Relaxed structures from a DFT study of P on N's site in Si2CN4 (Aea2)

They can include metastable forms and reference structures, such as a clean host or a free molecule. Learned potentials proposed many of the starting structures, and made any amorphous part.

A periodic cell (C12N47PSi24), relaxed in r2SCAN:
84
Lattice="10.9346 0 0 5.4673 -6.963 -7.2743 5.4673 6.963 -7.2743" pbc="T T T"
C 16.399 0.024 -14.338
C 10.921 -0.269 -14.247
N 13.849 -1.159 -11.869
N 19.346 -1.182 -11.911
C 13.68 0.035 -11.871
C 19.054 -0.014 -11.857
N 18.755 1.15 -11.753
N 13.518 1.229 -11.806
Si 7.688 -4.156 -9.71
Si 13.156 -4.138 -9.706
Si 10.423 -2.801 -9.716
Si 15.883 -2.832 -9.707
Si 16.95 2.778 -9.733
Si 11.463 2.852 -9.723
Si 8.717 4.126 -9.712
Si 14.218 4.153 -9.707
N 10.744 -1.165 -9.451
C 10.925 0.027 -9.502
C 16.442 -0.033 -9.477
N 11.102 1.219 -9.493
N 16.619 1.155 -9.464
N 16.267 -1.223 -9.421
N 11.646 -3.755 -8.957
N 17.106 -3.796 -8.961
N 8.91 -3.187 -8.968
N 7.514 3.152 -8.953
N 12.97 3.22 -8.963
N 15.703 3.673 -8.969
N 10.237 3.797 -8.958
N 14.373 -3.181 -8.948
Si 5.979 -4.061 -7.267
Si 11.484 -4.126 -7.285
Si 8.746 -2.832 -7.293
Si 14.188 -2.766 -7.284
Si 7.72 2.766 -7.285
Si 13.138 2.85 -7.294
Si 15.93 3.957 -7.306
Si 10.399 4.169 -7.287
N 13.647 -1.179 -7.086
C 8.28 -0.022 -7.071
C 13.594 0.026 -7.087
N 8.263 1.184 -7.066
N 5.652 5.527 -7.134
N 11.079 -5.744 -7.032
N 8.308 -1.225 -7.016
N 13.521 1.228 -7.033
N 10.779 5.792 -7.036
P 15.793 -5.782 -6.499
N 7.529 -3.806 -6.544
N 13.009 -3.796 -6.53
N 10.265 -3.153 -6.539
N 15.747 -2.959 -6.547
N 6.172 2.972 -6.53
N 11.633 3.216 -6.536
N 8.882 3.809 -6.536
N 14.397 3.784 -6.544
Si 13.115 -4.17 -4.854
Si 7.668 -4.12 -4.855
Si 10.404 -2.786 -4.862
Si 11.483 2.845 -4.863
Si 14.233 4.149 -4.866
Si 8.746 4.176 -4.86
Si 4.914 -2.763 -4.836
Si 6.035 2.786 -4.826
N 10.782 -1.163 -4.613
C 10.946 0.03 -4.634
N 11.11 1.223 -4.596
C 5.436 0.018 -4.461
N 5.168 -1.154 -4.414
N 5.692 1.192 -4.421
N 11.613 -3.754 -4.112
N 6.163 -3.714 -4.114
N 3.42 -3.235 -4.107
N 8.883 -3.131 -4.12
N 7.541 3.204 -4.105
N 13.006 3.188 -4.114
N 4.816 3.797 -4.124
N 10.262 3.806 -4.113
N 2.831 -1.218 -2.212
C 2.71 -0.019 -2.218
C 8.259 0.008 -2.182
N 2.581 1.18 -2.166
N 8.024 1.188 -2.213
N 8.494 -1.174 -2.099

A periodic cell (C12N47PSi24, charge +2), relaxed in r2SCAN:
84
Lattice="10.9346 0 0 5.4673 -6.963 -7.2743 5.4673 6.963 -7.2743" pbc="T T T"
C 16.391 0.012 -14.291
C 13.626 -0.031 -11.909
C 19.149 -0.016 -11.858
N 13.52 1.17 -11.938
N 13.705 -1.232 -11.843
N 19.289 -1.218 -11.843
N 19.012 1.182 -11.82
Si 13.177 -4.177 -9.69
Si 7.645 -4.003 -9.699
Si 10.468 -2.827 -9.71
Si 15.813 -2.642 -9.746
Si 11.474 2.798 -9.68
Si 16.976 2.887 -9.697
Si 14.185 4.13 -9.687
Si 8.793 4.167 -9.707
N 15.933 -0.995 -9.505
C 16.342 0.135 -9.453
N 10.714 -1.191 -9.415
C 10.886 0.003 -9.432
N 11.033 1.2 -9.386
N 16.732 1.267 -9.333
N 17.166 -3.399 -8.96
N 11.676 -3.773 -8.945
N 8.977 -3.301 -8.943
N 14.396 -3.204 -8.941
N 12.999 3.124 -8.937
N 7.525 3.34 -8.928
N 15.723 3.807 -8.932
N 10.288 3.85 -8.947
C 5.82 6.625 -7.4
Si 11.486 -4.149 -7.274
Si 6.061 -3.879 -7.322
Si 8.795 -2.815 -7.285
Si 14.185 -2.839 -7.272
Si 7.728 2.81 -7.291
Si 13.124 2.769 -7.26
C 8.255 -0.004 -7.168
N 8.179 1.198 -7.155
Si 15.869 3.944 -7.244
Si 10.43 4.165 -7.249
N 8.324 -1.21 -7.145
N 11.027 -5.75 -7.032
N 13.83 -1.226 -6.977
C 13.671 -0.032 -7.004
N 13.517 1.162 -6.96
N 5.46 5.641 -6.872
N 10.794 5.778 -6.948
N 7.545 -3.764 -6.521
N 13.005 -3.834 -6.516
N 15.701 -3.219 -6.492
N 10.287 -3.148 -6.519
N 6.193 3.066 -6.517
N 11.625 3.16 -6.512
N 14.361 3.745 -6.513
N 8.902 3.799 -6.524
Si 8.731 4.143 -4.852
Si 7.69 -4.163 -4.836
Si 13.15 -4.16 -4.835
Si 4.965 -2.839 -4.818
Si 10.412 -2.799 -4.842
Si 6.04 2.762 -4.817
Si 11.457 2.826 -4.836
Si 14.233 4.133 -4.84
N 5.376 -1.229 -4.598
N 10.745 -1.162 -4.572
C 5.501 -0.032 -4.582
C 10.884 0.033 -4.582
N 5.611 1.166 -4.498
N 11.021 1.233 -4.491
N 6.167 -3.829 -4.09
N 11.643 -3.753 -4.094
N 3.432 -3.157 -4.092
N 8.904 -3.193 -4.088
N 7.566 3.111 -4.1
N 13.023 3.117 -4.101
N 4.83 3.788 -4.116
N 10.277 3.868 -4.118
N 2.967 -1.031 -2.23
C 8.154 -0.032 -2.154
N 8.288 -1.229 -2.14
C 2.497 0.04 -2.089
N 8.045 1.167 -2.08
N 1.911 1.162 -1.872
P 11.187 1.061 -1.145

A periodic cell (C12N47PSi24, charge -2), relaxed in r2SCAN:
84
Lattice="10.9346 0 0 5.4673 -6.963 -7.2743 5.4673 6.963 -7.2743" pbc="T T T"
C 16.385 0.028 -14.265
N 13.711 -1.213 -11.876
C 13.61 -0.01 -11.882
C 19.159 0.04 -11.879
N 19.021 1.238 -11.856
N 19.277 -1.164 -11.829
N 13.525 1.193 -11.809
Si 13.123 -4.207 -9.687
Si 10.403 -2.812 -9.691
Si 15.818 -2.782 -9.703
Si 16.987 2.749 -9.717
Si 11.402 2.867 -9.676
Si 14.218 4.077 -9.69
Si 7.647 -4.212 -9.648
Si 8.643 4.337 -9.637
N 15.833 -1.105 -9.481
C 16.346 -0.016 -9.534
N 16.85 1.074 -9.543
N 10.772 -1.171 -9.418
C 10.897 0.031 -9.434
N 11.023 1.232 -9.382
N 17.121 -3.545 -8.954
N 7.549 3.12 -8.967
N 15.651 3.505 -8.955
N 11.625 -3.779 -8.938
N 14.341 -3.257 -8.937
N 8.909 -3.206 -8.949
N 12.931 3.212 -8.939
N 10.218 3.88 -8.94
N 6.072 5.361 -7.676
Si 5.99 -4.166 -7.33
Si 11.467 -4.12 -7.257
Si 8.724 -2.837 -7.283
Si 14.202 -2.816 -7.275
Si 7.687 2.797 -7.287
Si 13.164 2.876 -7.264
Si 16.002 4.085 -7.348
Si 10.387 4.181 -7.261
N 8.351 -1.205 -7.055
N 13.787 -1.17 -7.09
C 8.259 -0.004 -7.063
C 13.665 0.031 -7.079
P 5.283 -6.183 -7.007
N 11.101 -5.744 -6.981
N 8.182 1.197 -7.006
N 13.536 1.233 -7.021
N 10.747 5.8 -6.917
N 7.503 -3.759 -6.513
N 12.973 -3.748 -6.506
N 10.246 -3.156 -6.518
N 15.705 -3.142 -6.516
N 6.151 3.003 -6.505
N 11.638 3.222 -6.515
N 8.88 3.785 -6.515
N 14.415 3.857 -6.545
Si 7.632 -4.152 -4.855
Si 13.161 -4.092 -4.826
Si 4.915 -2.8 -4.841
Si 10.386 -2.813 -4.838
Si 5.987 2.78 -4.822
Si 11.486 2.846 -4.836
Si 8.705 4.136 -4.848
Si 14.219 4.173 -4.849
N 5.404 -1.193 -4.609
N 10.74 -1.175 -4.586
C 10.917 0.019 -4.613
N 11.075 1.215 -4.602
C 5.46 0.005 -4.529
N 5.54 1.205 -4.402
N 6.121 -3.789 -4.085
N 11.617 -3.78 -4.106
N 8.862 -3.177 -4.107
N 3.393 -3.072 -4.069
N 7.52 3.128 -4.09
N 13.014 3.158 -4.097
N 4.811 3.834 -4.106
N 10.239 3.814 -4.11
C 8.252 -0.06 -2.158
N 7.916 1.099 -2.195
N 8.564 -1.226 -2.096
N 2.795 -1.059 -2.081
N 2.302 1.202 -1.886
C 2.091 -0.058 -1.59
C 0.892 -0.356 -0.586

A periodic cell (C12N47PSi24, charge -4), relaxed in r2SCAN:
84
Lattice="10.9346 0 0 5.4673 -6.963 -7.2743 5.4673 6.963 -7.2743" pbc="T T T"
C 15.746 0.081 -13.745
C 20.738 -0.166 -13.386
C 14.528 0.12 -12.621
C 19.523 -0.211 -12.323
N 14.059 1.3 -12.301
N 14.087 -1.007 -12.099
N 19.178 -1.394 -11.88
N 18.937 0.891 -11.868
Si 11.522 2.85 -9.754
Si 7.679 -4.186 -9.672
Si 13.17 -4.083 -9.716
Si 10.446 -2.868 -9.714
Si 15.896 -2.782 -9.701
Si 16.959 2.85 -9.703
Si 8.788 4.096 -9.741
Si 14.252 4.178 -9.706
C 10.972 -0.007 -9.59
N 11.116 1.195 -9.573
N 10.823 -1.207 -9.543
N 16.248 -1.141 -9.452
C 16.379 0.057 -9.442
N 16.478 1.258 -9.327
N 8.932 -3.216 -8.957
N 7.553 3.175 -8.958
N 13.033 3.173 -8.968
N 10.304 3.806 -8.957
N 11.652 -3.83 -8.927
N 17.114 -3.745 -8.945
N 14.389 -3.152 -8.928
N 15.773 3.889 -8.924
Si 8.819 -2.788 -7.289
Si 13.081 2.754 -7.3
Si 7.672 2.853 -7.278
Si 10.406 4.281 -7.254
Si 11.44 -4.293 -7.215
Si 6.001 -4.035 -7.237
Si 14.188 -2.848 -7.237
N 13.127 1.069 -7.162
Si 15.799 4.193 -7.191
N 8.498 -1.133 -7.133
C 13.383 -0.104 -7.099
C 8.196 0.031 -7.112
N 13.567 -1.288 -6.987
N 7.883 1.19 -7.038
N 10.609 5.878 -6.966
N 10.847 -5.757 -6.832
N 15.799 5.774 -6.714
N 15.807 -2.815 -6.585
N 13.014 -3.901 -6.537
N 7.542 -3.646 -6.55
N 10.344 -3.064 -6.547
N 6.19 3.278 -6.52
N 11.637 3.268 -6.522
N 14.396 3.432 -6.499
N 8.93 3.693 -6.533
P 4.757 -5.454 -6.13
Si 13.294 -4.443 -4.894
Si 7.869 -4.205 -4.926
Si 5.001 -2.819 -4.851
Si 11.461 2.82 -4.865
Si 6.089 2.856 -4.858
Si 14.202 4.016 -4.87
Si 8.812 4.321 -4.913
Si 10.536 -2.854 -4.849
N 10.958 1.188 -4.756
C 10.953 -0.016 -4.653
N 5.877 1.168 -4.664
C 5.562 0.002 -4.569
N 10.931 -1.216 -4.502
N 5.252 -1.159 -4.42
N 11.738 -3.854 -4.111
N 6.326 -3.705 -4.125
N 3.501 -3.3 -4.113
N 8.996 -3.132 -4.095
N 13.003 2.983 -4.095
N 7.555 3.357 -4.095
N 4.786 3.645 -4.08
N 10.278 3.783 -4.081
N 2.893 -1.225 -2.279
C 8.228 0.036 -2.255
N 8.134 1.237 -2.33
N 8.323 -1.166 -2.174
C 2.713 -0.041 -2.162
N 2.506 1.143 -2.005

A periodic cell (C12N47PSi24, charge -3, atomic moments summing to 0.5 μB), relaxed in r2SCAN:
84
Lattice="10.9346 0 0 5.4673 -6.963 -7.2743 5.4673 6.963 -7.2743" pbc="T T T"
C 16.38 0.021 -14.273
N 13.722 -1.21 -11.875
C 13.612 -0.008 -11.897
C 19.162 0.037 -11.879
N 19.008 1.233 -11.853
N 19.286 -1.166 -11.824
N 13.527 1.196 -11.826
Si 13.123 -4.203 -9.692
Si 10.402 -2.818 -9.699
Si 15.819 -2.775 -9.703
Si 16.983 2.761 -9.714
Si 11.409 2.869 -9.678
Si 14.227 4.078 -9.69
Si 7.641 -4.232 -9.637
N 16.827 1.082 -9.553
Si 8.628 4.36 -9.634
N 15.792 -1.09 -9.503
C 10.925 0.024 -9.454
C 16.316 -0.005 -9.549
N 10.803 -1.179 -9.438
N 11.052 1.224 -9.396
N 17.128 -3.505 -8.952
N 8.909 -3.186 -8.96
N 7.547 3.109 -8.97
N 15.663 3.535 -8.955
N 11.624 -3.784 -8.939
N 14.335 -3.247 -8.942
N 12.94 3.211 -8.939
N 10.217 3.865 -8.943
N 6.132 5.354 -7.485
Si 5.983 -4.178 -7.338
Si 11.466 -4.128 -7.261
Si 8.726 -2.835 -7.293
Si 14.201 -2.821 -7.275
Si 7.673 2.8 -7.289
Si 13.169 2.882 -7.262
Si 16.039 4.117 -7.33
Si 10.378 4.173 -7.269
N 8.389 -1.196 -7.058
N 13.766 -1.174 -7.094
C 8.292 0.005 -7.072
C 13.651 0.028 -7.081
P 16.196 -6.166 -7.029
N 11.103 -5.752 -6.984
N 8.219 1.205 -7.019
N 13.525 1.231 -7.024
N 10.746 5.792 -6.925
N 12.972 -3.755 -6.508
N 7.501 -3.734 -6.517
N 10.248 -3.164 -6.521
N 15.702 -3.125 -6.518
N 6.129 2.925 -6.515
N 11.635 3.221 -6.517
N 8.877 3.778 -6.513
N 14.417 3.856 -6.546
Si 7.627 -4.149 -4.87
Si 8.7 4.138 -4.853
Si 14.219 4.167 -4.854
Si 13.164 -4.093 -4.825
Si 4.913 -2.805 -4.843
Si 10.386 -2.817 -4.841
Si 5.983 2.763 -4.83
Si 11.487 2.848 -4.835
N 5.406 -1.199 -4.598
N 10.734 -1.176 -4.597
C 10.915 0.018 -4.617
N 11.071 1.214 -4.613
C 5.46 -0.002 -4.504
N 5.544 1.195 -4.36
N 6.127 -3.782 -4.083
N 11.618 -3.78 -4.109
N 8.865 -3.183 -4.108
N 3.396 -3.08 -4.071
N 7.514 3.131 -4.095
N 13.012 3.16 -4.102
N 4.81 3.821 -4.111
N 10.235 3.813 -4.111
C 8.246 -0.055 -2.172
N 7.91 1.104 -2.21
N 8.545 -1.224 -2.115
N 2.772 -1.066 -2.075
N 2.302 1.215 -1.845
C 2.029 -0.068 -1.536
C 0.935 -0.347 -0.579

A periodic cell (C12N47PSi24, charge -1, atomic moments summing to 0.5 μB), relaxed in r2SCAN:
84
Lattice="10.9346 0 0 5.4673 -6.963 -7.2743 5.4673 6.963 -7.2743" pbc="T T T"
C 16.382 0.024 -14.331
N 19.363 -1.172 -11.871
C 13.669 0.034 -11.86
N 13.85 -1.158 -11.845
C 19.061 -0.007 -11.845
N 13.511 1.228 -11.79
N 18.728 1.148 -11.743
Si 7.676 -4.148 -9.703
Si 13.145 -4.136 -9.696
Si 10.407 -2.805 -9.707
Si 15.883 -2.841 -9.691
Si 16.923 2.793 -9.713
Si 11.452 2.854 -9.71
Si 8.698 4.128 -9.7
Si 14.209 4.148 -9.695
N 10.742 -1.167 -9.456
C 10.92 0.025 -9.498
C 16.423 -0.03 -9.477
N 11.097 1.217 -9.473
N 16.587 1.161 -9.468
N 16.261 -1.222 -9.423
N 8.897 -3.177 -8.956
N 12.957 3.219 -8.951
N 15.68 3.682 -8.952
N 11.634 -3.752 -8.945
N 17.104 -3.796 -8.949
N 14.363 -3.179 -8.94
N 7.501 3.143 -8.948
N 10.221 3.795 -8.947
Si 11.468 -4.121 -7.273
Si 8.721 -2.829 -7.28
Si 14.183 -2.776 -7.271
Si 7.684 2.785 -7.271
Si 13.145 2.862 -7.279
Si 15.958 4.074 -7.289
Si 10.384 4.164 -7.277
N 5.854 5.508 -7.25
Si 5.94 -4.144 -7.242
C 5.89 6.753 -7.21
N 13.639 -1.178 -7.09
C 8.265 -0.008 -7.061
C 13.588 0.027 -7.083
N 8.233 1.197 -7.052
N 11.065 -5.743 -7.027
N 8.31 -1.212 -7.009
N 13.516 1.23 -7.022
N 10.76 5.792 -7.03
P 15.837 -5.92 -6.601
N 7.512 -3.797 -6.536
N 12.986 -3.787 -6.517
N 10.247 -3.152 -6.529
N 15.729 -2.971 -6.538
N 6.142 2.97 -6.52
N 11.624 3.215 -6.529
N 8.871 3.806 -6.522
N 14.387 3.806 -6.54
Si 7.649 -4.124 -4.856
Si 10.387 -2.791 -4.85
Si 11.477 2.851 -4.854
Si 14.229 4.16 -4.867
Si 13.105 -4.173 -4.844
Si 4.899 -2.781 -4.837
Si 6.016 2.781 -4.827
Si 8.73 4.176 -4.847
N 10.758 -1.161 -4.61
C 10.938 0.03 -4.628
N 11.117 1.222 -4.595
C 5.429 0.006 -4.458
N 5.157 -1.165 -4.415
N 5.693 1.18 -4.415
N 11.601 -3.75 -4.101
N 6.151 -3.717 -4.099
N 3.406 -3.236 -4.094
N 8.867 -3.137 -4.11
N 7.523 3.204 -4.095
N 12.992 3.208 -4.108
N 4.799 3.782 -4.108
N 10.248 3.8 -4.102
N 2.839 -1.209 -2.211
C 2.719 -0.01 -2.226
C 8.234 0.008 -2.179
N 2.635 1.194 -2.225
N 7.995 1.188 -2.208
N 8.454 -1.176 -2.114

A periodic cell (C12N47PSi24, charge +1, atomic moments summing to 0.6 μB), relaxed in r2SCAN:
84
Lattice="10.9346 0 0 5.4673 -6.963 -7.2743 5.4673 6.963 -7.2743" pbc="T T T"
C 16.428 0.01 -14.326
C 10.876 -0.224 -14.189
P 10.793 1.165 -13.273
N 13.311 1.207 -12.006
N 19.207 -1.216 -11.916
C 19.055 -0.022 -11.881
C 13.679 0.053 -11.915
N 13.99 -1.104 -11.801
N 18.931 1.174 -11.805
Si 7.698 -4.172 -9.679
Si 13.136 -4.147 -9.714
Si 15.882 -2.878 -9.692
Si 10.413 -2.781 -9.703
Si 16.947 2.728 -9.732
Si 11.426 2.866 -9.734
Si 8.695 4.141 -9.701
Si 14.193 4.117 -9.715
N 11.036 1.233 -9.579
C 16.483 -0.097 -9.46
C 10.919 0.034 -9.52
N 16.641 1.094 -9.488
N 16.338 -1.291 -9.367
N 10.805 -1.163 -9.418
N 11.621 -3.781 -8.963
N 8.888 -3.136 -8.962
N 12.937 3.198 -8.968
N 15.669 3.607 -8.979
N 10.215 3.807 -8.953
N 17.08 -3.885 -8.928
N 14.363 -3.205 -8.948
N 7.498 3.151 -8.948
Si 11.473 -4.147 -7.285
Si 14.161 -2.787 -7.294
Si 8.79 -2.746 -7.293
Si 7.69 2.849 -7.264
Si 13.09 2.812 -7.297
Si 15.83 3.948 -7.335
Si 10.405 4.172 -7.28
N 16.252 5.644 -7.338
Si 6.016 -3.976 -7.232
N 13.648 -1.203 -7.07
C 13.583 -0.001 -7.091
N 13.508 1.201 -7.058
N 11.052 -5.753 -6.996
N 8.477 -1.119 -7.027
C 8.273 0.066 -7.009
N 10.872 5.771 -7.042
N 8.077 1.251 -6.921
N 13.008 -3.83 -6.54
N 7.533 -3.655 -6.531
N 10.281 -3.152 -6.532
N 15.71 -2.999 -6.537
N 6.163 3.184 -6.515
N 11.595 3.164 -6.526
N 14.339 3.756 -6.537
N 8.875 3.873 -6.527
Si 13.131 -4.165 -4.858
Si 7.655 -4.067 -4.869
Si 14.179 4.133 -4.852
Si 10.422 -2.826 -4.849
Si 4.886 -2.699 -4.832
Si 11.474 2.79 -4.848
Si 6.012 2.88 -4.829
Si 8.77 4.196 -4.838
C 10.952 -0.025 -4.59
N 11.123 1.167 -4.586
N 10.781 -1.216 -4.526
N 5.155 -1.084 -4.496
C 5.412 0.092 -4.545
N 5.658 1.268 -4.526
N 11.619 -3.819 -4.114
N 6.148 -3.656 -4.124
N 3.399 -3.181 -4.106
N 8.903 -3.199 -4.109
N 12.992 3.142 -4.086
N 7.52 3.266 -4.099
N 10.262 3.757 -4.094
N 4.781 3.854 -4.116
N 2.8 -1.211 -2.161
N 8.457 -1.201 -2.159
C 2.74 -0.008 -2.164
C 8.238 -0.015 -2.228
N 8.032 1.175 -2.236
N 2.676 1.196 -2.092

A periodic cell (C12N47PSi24), relaxed in r2SCAN:
84
Lattice="10.9346 0 0 5.4673 -6.963 -7.2743 5.4673 6.963 -7.2743" pbc="T T T"
C 10.917 0.062 -14.432
C 16.408 0.004 -14.292
N 14.166 1.088 -12.299
C 13.95 -0.087 -12.083
N 13.74 -1.25 -11.823
N 19.381 -1.103 -11.787
C 19.169 0.085 -11.845
N 18.968 1.275 -11.836
P 11.311 2.238 -11.548
Si 13.134 -4.19 -9.71
Si 7.659 -4.09 -9.724
Si 10.426 -2.838 -9.716
Si 15.834 -2.766 -9.735
Si 16.912 2.878 -9.71
Si 14.136 4.093 -9.714
Si 8.749 4.201 -9.689
N 10.824 -1.213 -9.464
N 16.142 -1.122 -9.521
C 16.356 0.063 -9.505
N 16.564 1.249 -9.433
Si 11.419 2.592 -9.413
C 10.967 -0.079 -9.09
N 11.619 -3.826 -8.959
N 17.09 -3.677 -8.988
N 8.903 -3.157 -8.981
N 14.322 -3.16 -8.989
N 7.494 3.249 -8.967
N 15.679 3.829 -8.965
N 12.986 3.104 -8.89
N 10.233 3.747 -8.907
N 11.121 1.06 -8.683
Si 5.969 -4.074 -7.33
Si 11.471 -4.143 -7.275
Si 8.729 -2.807 -7.313
Si 14.158 -2.747 -7.326
Si 7.637 2.83 -7.302
Si 15.872 4.21 -7.29
N 5.504 -5.698 -7.212
Si 13.177 2.861 -7.2
Si 10.376 4.156 -7.24
N 13.726 -1.123 -7.103
C 8.168 0.004 -7.087
N 7.975 1.192 -7.077
N 5.397 5.821 -7.055
N 11.193 -5.782 -7.014
N 8.36 -1.186 -7.042
C 13.685 0.078 -6.99
N 10.692 5.788 -6.96
N 13.65 1.275 -6.817
N 7.523 -3.812 -6.599
N 15.695 -3.051 -6.602
N 12.973 -3.724 -6.532
N 10.229 -3.185 -6.536
N 6.12 3.179 -6.546
N 11.628 3.212 -6.511
N 8.861 3.758 -6.519
N 14.353 3.92 -6.52
Si 7.877 -4.377 -4.994
Si 13.113 -4.065 -4.851
Si 4.9 -2.824 -4.895
Si 10.359 -2.793 -4.859
Si 5.967 2.764 -4.88
Si 11.468 2.845 -4.846
Si 8.686 4.093 -4.849
Si 14.215 4.226 -4.835
N 5.587 1.113 -4.654
N 10.636 -1.15 -4.604
C 5.566 -0.093 -4.6
C 10.893 0.029 -4.62
N 11.145 1.207 -4.577
N 5.552 -1.306 -4.489
N 11.596 -3.726 -4.111
N 8.853 -3.243 -4.116
N 3.359 -3.03 -4.121
N 7.487 3.091 -4.119
N 12.977 3.254 -4.117
N 4.783 3.76 -4.11
N 10.217 3.782 -4.119
N 8.237 -1.249 -2.198
C 8.163 -0.045 -2.209
C 2.758 0.052 -2.175
N 2.509 1.23 -2.21
N 8.085 1.159 -2.161
N 3.012 -1.126 -2.08

A periodic cell (C12N47PSi24, charge +2), relaxed in r2SCAN:
84
Lattice="10.9346 0 0 5.4673 -6.963 -7.2743 5.4673 6.963 -7.2743" pbc="T T T"
C 10.974 0.032 -14.421
C 16.372 0.05 -14.276
N 13.701 -1.101 -11.883
N 19.448 -1.145 -11.797
C 13.292 0.005 -11.849
C 19.15 0.021 -11.842
N 12.906 1.211 -11.769
N 18.869 1.198 -11.817
P 11.161 1.975 -11.5
Si 13.169 -4.193 -9.714
Si 7.678 -4.125 -9.747
Si 10.45 -2.9 -9.729
Si 15.864 -2.711 -9.718
Si 16.955 2.916 -9.735
Si 14.152 4.092 -9.671
Si 8.826 4.169 -9.713
N 10.89 -1.271 -9.511
C 16.387 0.095 -9.489
N 16.591 1.28 -9.549
N 16.163 -1.088 -9.38
Si 11.437 2.501 -9.336
C 11.01 -0.159 -9.067
N 11.639 -3.881 -8.959
N 17.103 -3.699 -9.023
N 8.921 -3.188 -8.99
N 14.337 -3.136 -9.003
N 7.536 3.283 -8.985
N 15.709 3.834 -8.971
N 13.015 3.04 -8.898
N 10.281 3.702 -8.905
N 11.154 0.971 -8.624
Si 5.992 -4.111 -7.385
Si 11.459 -4.141 -7.266
Si 14.156 -2.771 -7.341
Si 8.761 -2.744 -7.349
Si 7.698 2.87 -7.318
Si 10.427 4.189 -7.255
Si 15.901 4.185 -7.293
N 5.594 -5.725 -7.164
Si 13.2 2.824 -7.188
N 8.311 -1.149 -7.097
C 8.219 0.056 -7.119
N 8.121 1.255 -7.086
N 10.786 5.818 -7.077
N 5.434 5.796 -7.043
N 10.999 -5.716 -6.86
N 13.783 -1.172 -6.947
C 13.706 0.036 -6.913
N 13.638 1.234 -6.796
N 7.536 -3.769 -6.612
N 13 -3.787 -6.552
N 15.724 -3.096 -6.65
N 6.168 3.165 -6.563
N 10.259 -3.092 -6.55
N 11.649 3.224 -6.515
N 8.885 3.863 -6.528
N 14.386 3.879 -6.532
Si 7.754 -4.116 -4.988
Si 4.883 -2.721 -5.022
Si 13.127 -4.147 -4.881
Si 10.397 -2.711 -4.873
Si 6.03 2.764 -4.9
Si 8.72 4.154 -4.86
Si 11.462 2.896 -4.842
Si 14.247 4.179 -4.848
N 5.792 1.069 -4.661
N 10.557 -1.073 -4.563
C 5.718 -0.124 -4.617
C 10.808 0.11 -4.58
N 5.656 -1.35 -4.517
N 11.028 1.294 -4.531
N 11.66 -3.627 -4.128
N 3.528 -3.229 -4.135
N 8.875 -3.248 -4.103
N 7.523 3.177 -4.118
N 12.994 3.233 -4.132
N 4.805 3.682 -4.118
N 10.253 3.936 -4.133
N 3.129 -1.135 -2.336
C 2.813 0.031 -2.281
N 8.205 -1.266 -2.186
C 8.179 -0.057 -2.228
N 2.511 1.195 -2.188
N 8.14 1.151 -2.224

A periodic cell (C12N47PSi24, charge -2), relaxed in r2SCAN:
84
Lattice="10.9346 0 0 5.4673 -6.963 -7.2743 5.4673 6.963 -7.2743" pbc="T T T"
C 16.481 -0.032 -14.368
C 10.852 0.091 -14.44
N 14.34 1.126 -12.465
C 14.146 -0.038 -12.185
N 13.964 -1.195 -11.867
C 19.067 0.062 -11.878
N 18.945 1.258 -11.858
N 19.147 -1.146 -11.838
P 11.428 1.649 -11.478
N 10.278 -2.989 -11.363
Si 7.683 -4.154 -9.675
Si 13.147 -4.161 -9.726
Si 10.423 -2.775 -9.663
Si 15.88 -2.817 -9.703
Si 16.938 2.857 -9.698
Si 8.811 4.126 -9.707
Si 14.137 4.074 -9.718
N 16.187 -1.159 -9.519
C 16.38 0.031 -9.503
Si 11.459 2.499 -9.518
N 16.567 1.222 -9.437
N 10.734 -1.181 -9.253
N 11.644 -3.779 -8.956
N 14.369 -3.211 -8.971
N 7.525 3.202 -8.952
N 15.693 3.808 -8.958
N 17.126 -3.707 -8.939
N 8.916 -3.202 -8.945
C 10.93 -0.043 -8.912
N 12.988 3.109 -8.889
N 10.282 3.674 -8.921
N 11.098 1.095 -8.509
Si 11.504 -4.149 -7.277
Si 8.726 -2.849 -7.273
Si 14.198 -2.752 -7.307
N 13.622 -1.142 -7.292
Si 7.66 2.825 -7.277
Si 10.436 4.1 -7.274
Si 15.874 4.221 -7.29
N 5.448 -5.674 -7.24
Si 5.951 -4.042 -7.24
Si 13.196 2.825 -7.214
N 11.278 -5.819 -7.11
C 13.657 0.045 -7.082
N 16.24 5.85 -7.067
N 8.381 -1.203 -7.024
C 8.147 -0.018 -7.041
N 7.904 1.165 -7.008
N 10.766 5.75 -7.029
N 13.676 1.237 -6.854
N 7.52 -3.829 -6.553
N 15.71 -2.999 -6.561
N 12.995 -3.723 -6.521
N 10.241 -3.232 -6.519
N 11.676 3.195 -6.476
N 6.165 3.269 -6.527
N 8.925 3.724 -6.516
N 14.377 3.871 -6.499
N 4.512 -0.744 -5.026
Si 7.798 -4.465 -4.94
Si 8.778 4.127 -4.851
Si 13.18 -4.045 -4.838
Si 10.346 -2.864 -4.837
Si 5.062 -2.476 -4.814
C 5.015 0.318 -4.787
Si 11.523 2.787 -4.825
Si 5.983 2.931 -4.84
Si 14.201 4.23 -4.82
N 10.585 -1.195 -4.601
C 10.9 -0.03 -4.622
N 11.2 1.139 -4.587
N 5.565 1.365 -4.454
N 11.628 -3.737 -4.095
N 8.843 -3.314 -4.098
N 3.431 -3.084 -4.107
N 7.518 3.232 -4.108
N 13.036 3.171 -4.082
N 10.277 3.72 -4.09
C 8.175 -0.043 -2.265
N 8.059 1.16 -2.27
N 8.293 -1.243 -2.206
C 2.786 -0.018 -2.132
N 2.534 1.165 -2.149
N 3.032 -1.197 -2.041
